Relaxed structures: MgC2

In MgC2, one Mg atom in 16 was replaced by Fe, Mo or In. All runs used one cell of 48 atoms, in which the atoms and the lattice relaxed.

Fe substituting for Mg in MgC2 (P42/mnm), 1 in 16, spin-polarized, relaxed in r2SCAN:
{"group": "Immm", "cell": {"a": 9.718, "b": 11.031, "c": 11.177}, "sites": [["C", "4g", 0, 0.1791, 0], ["C", "4g", 0, 0.2929, 0], ["C", "4h", 0, 0.1957, 0.5], ["C", "4h", 0, 0.3084, 0.5], ["C", "8l", 0, 0.0563, 0.2649], ["C", "8l", 0, 0.4436, 0.2569], ["C", "8m", 0.2215, 0, 0.0565], ["C", "8m", 0.244, 0.5, 0.0558], ["C", "16o", 0.2494, 0.2502, 0.1943], ["Fe", "2a", 0, 0, 0], ["Mg", "2b", 0, 0.5, 0.5], ["Mg", "2c", 0, 0, 0.5], ["Mg", "2d", 0, 0.5, 0], ["Mg", "8l", 0, 0.2496, 0.2554], ["Mg", "8m", 0.2452, 0, 0.2494], ["Mg", "8n", 0.2459, 0.2535, 0]]}

Fe substituting for Mg in MgC2 (P42/mnm), 1 in 16, spin-polarized, relaxed in PBEsol:
{"group": "Immm", "cell": {"a": 9.655, "b": 10.984, "c": 11.132}, "sites": [["C", "4g", 0, 0.1773, 0], ["C", "4g", 0, 0.2925, 0], ["C", "4h", 0, 0.1951, 0.5], ["C", "4h", 0, 0.309, 0.5], ["C", "8l", 0, 0.0569, 0.2646], ["C", "8l", 0, 0.443, 0.2566], ["C", "8m", 0.2167, 0, 0.0572], ["C", "8m", 0.2441, 0.5, 0.0563], ["C", "16o", 0.2493, 0.2503, 0.1937], ["Fe", "2a", 0, 0, 0], ["Mg", "2b", 0, 0.5, 0.5], ["Mg", "2c", 0, 0, 0.5], ["Mg", "2d", 0, 0.5, 0], ["Mg", "8l", 0, 0.2495, 0.2498], ["Mg", "8m", 0.2455, 0, 0.2491], ["Mg", "8n", 0.2475, 0.2553, 0]]}

Fe substituting for Mg in MgC2 (P42/mnm), 1 in 16, spin-polarized, relaxed in r2SCAN+rVV10:
{"group": "Immm", "cell": {"a": 9.674, "b": 11.009, "c": 11.156}, "sites": [["C", "4g", 0, 0.179, 0], ["C", "4g", 0, 0.2931, 0], ["C", "4h", 0, 0.1956, 0.5], ["C", "4h", 0, 0.3085, 0.5], ["C", "8l", 0, 0.0565, 0.2641], ["C", "8l", 0, 0.4435, 0.2563], ["C", "8m", 0.2221, 0, 0.0566], ["C", "8m", 0.2443, 0.5, 0.0559], ["C", "16o", 0.2494, 0.2502, 0.1942], ["Fe", "2a", 0, 0, 0], ["Mg", "2b", 0, 0.5, 0.5], ["Mg", "2c", 0, 0, 0.5], ["Mg", "2d", 0, 0.5, 0], ["Mg", "8l", 0, 0.2496, 0.2531], ["Mg", "8m", 0.2455, 0, 0.2494], ["Mg", "8n", 0.247, 0.2537, 0]]}

Mo substituting for Mg in MgC2 (P42/mnm), 1 in 16, spin-polarized, relaxed in r2SCAN:
{"group": "Immm", "cell": {"a": 9.794, "b": 11.105, "c": 11.11}, "sites": [["C", "4g", 0, 0.1922, 0], ["C", "4g", 0, 0.3054, 0], ["C", "4h", 0, 0.1939, 0.5], ["C", "4h", 0, 0.3059, 0.5], ["C", "8l", 0, 0.0568, 0.2213], ["C", "8l", 0, 0.4439, 0.2484], ["C", "8m", 0.2443, 0, 0.0564], ["C", "8m", 0.2449, 0, 0.4439], ["C", "16o", 0.25, 0.2498, 0.306], ["Mg", "2b", 0, 0.5, 0.5], ["Mg", "2c", 0, 0, 0.5], ["Mg", "2d", 0, 0.5, 0], ["Mg", "8l", 0, 0.2507, 0.2272], ["Mg", "8m", 0.2492, 0, 0.2492], ["Mg", "8n", 0.244, 0.2484, 0.5], ["Mo", "2a", 0, 0, 0]]}

Mo substituting for Mg in MgC2 (P42/mnm), 1 in 16, spin-polarized, relaxed in PBEsol:
{"group": "Immm", "cell": {"a": 9.716, "b": 11.064, "c": 11.074}, "sites": [["C", "4g", 0, 0.1909, 0], ["C", "4g", 0, 0.3054, 0], ["C", "4h", 0, 0.1935, 0.5], ["C", "4h", 0, 0.3067, 0.5], ["C", "8l", 0, 0.0575, 0.2169], ["C", "8l", 0, 0.4434, 0.2499], ["C", "8m", 0.2416, 0, 0.057], ["C", "8m", 0.2449, 0, 0.4434], ["C", "16o", 0.25, 0.2491, 0.1935], ["Mg", "2b", 0, 0.5, 0.5], ["Mg", "2c", 0, 0, 0.5], ["Mg", "2d", 0, 0.5, 0], ["Mg", "8l", 0, 0.2507, 0.2291], ["Mg", "8m", 0.249, 0, 0.2493], ["Mg", "8n", 0.246, 0.2515, 0.5], ["Mo", "2a", 0, 0, 0]]}

Mo substituting for Mg in MgC2 (P42/mnm), 1 in 16, spin-polarized, relaxed in r2SCAN+rVV10:
{"group": "Immm", "cell": {"a": 9.747, "b": 11.088, "c": 11.088}, "sites": [["C", "4i", 0, 0, 0.1922], ["C", "4i", 0, 0, 0.3056], ["C", "4j", 0, 0.5, 0.1937], ["C", "4j", 0, 0.5, 0.306], ["C", "8l", 0, 0.2217, 0.0569], ["C", "8l", 0, 0.2489, 0.4438], ["C", "8n", 0.2445, 0.0565, 0], ["C", "8n", 0.2452, 0.4438, 0], ["C", "16o", 0.2499, 0.3061, 0.25], ["Mg", "2b", 0, 0.5, 0.5], ["Mg", "2c", 0, 0, 0.5], ["Mg", "2d", 0, 0.5, 0], ["Mg", "8l", 0, 0.2285, 0.2507], ["Mg", "8m", 0.2447, 0.5, 0.2488], ["Mg", "8n", 0.2493, 0.2493, 0], ["Mo", "2a", 0, 0, 0]]}

In substituting for Mg in MgC2 (P42/mnm), 1 in 16, relaxed in r2SCAN:
{"group": "Immm", "cell": {"a": 9.86, "b": 11.116, "c": 11.117}, "sites": [["C", "4g", 0, 0.1931, 0], ["C", "4g", 0, 0.3049, 0], ["C", "4h", 0, 0.1932, 0.5], ["C", "4h", 0, 0.3057, 0.5], ["C", "8l", 0, 0.0563, 0.2513], ["C", "8l", 0, 0.4438, 0.2502], ["C", "8m", 0.2483, 0.5, 0.4438], ["C", "8m", 0.2495, 0.5, 0.0562], ["C", "16o", 0.2499, 0.2477, 0.3061], ["In", "2a", 0, 0, 0], ["Mg", "2b", 0, 0.5, 0.5], ["Mg", "2c", 0, 0, 0.5], ["Mg", "2d", 0, 0.5, 0], ["Mg", "8l", 0, 0.2505, 0.2656], ["Mg", "8m", 0.2469, 0.5, 0.2504], ["Mg", "8n", 0.2497, 0.2316, 0.5]]}

In substituting for Mg in MgC2 (P42/mnm), 1 in 16, relaxed in PBEsol:
{"group": "Immm", "cell": {"a": 9.806, "b": 11.077, "c": 11.082}, "sites": [["C", "4g", 0, 0.1921, 0], ["C", "4g", 0, 0.305, 0], ["C", "4h", 0, 0.1928, 0.5], ["C", "4h", 0, 0.3063, 0.5], ["C", "8l", 0, 0.0568, 0.2512], ["C", "8l", 0, 0.4433, 0.2494], ["C", "8m", 0.2479, 0.5, 0.4433], ["C", "8m", 0.2497, 0.5, 0.0568], ["C", "16o", 0.2499, 0.2521, 0.1933], ["In", "2a", 0, 0, 0], ["Mg", "2b", 0, 0.5, 0.5], ["Mg", "2c", 0, 0, 0.5], ["Mg", "2d", 0, 0.5, 0], ["Mg", "8l", 0, 0.2505, 0.2647], ["Mg", "8m", 0.2471, 0.5, 0.2503], ["Mg", "8n", 0.2493, 0.2324, 0.5]]}

In substituting for Mg in MgC2 (P42/mnm), 1 in 16, relaxed in r2SCAN+rVV10:
{"group": "Immm", "cell": {"a": 9.813, "b": 11.097, "c": 11.098}, "sites": [["C", "4i", 0, 0, 0.1931], ["C", "4i", 0, 0, 0.3051], ["C", "4j", 0, 0.5, 0.1932], ["C", "4j", 0, 0.5, 0.3058], ["C", "8l", 0, 0.2499, 0.4437], ["C", "8l", 0, 0.2511, 0.0564], ["C", "8n", 0.2481, 0.4437, 0.5], ["C", "8n", 0.2497, 0.0564, 0.5], ["C", "16o", 0.2499, 0.1937, 0.2522], ["In", "2a", 0, 0, 0], ["Mg", "2b", 0, 0.5, 0.5], ["Mg", "2c", 0, 0, 0.5], ["Mg", "2d", 0, 0.5, 0], ["Mg", "8l", 0, 0.265, 0.2505], ["Mg", "8m", 0.2496, 0.5, 0.2317], ["Mg", "8n", 0.247, 0.2503, 0.5]]}
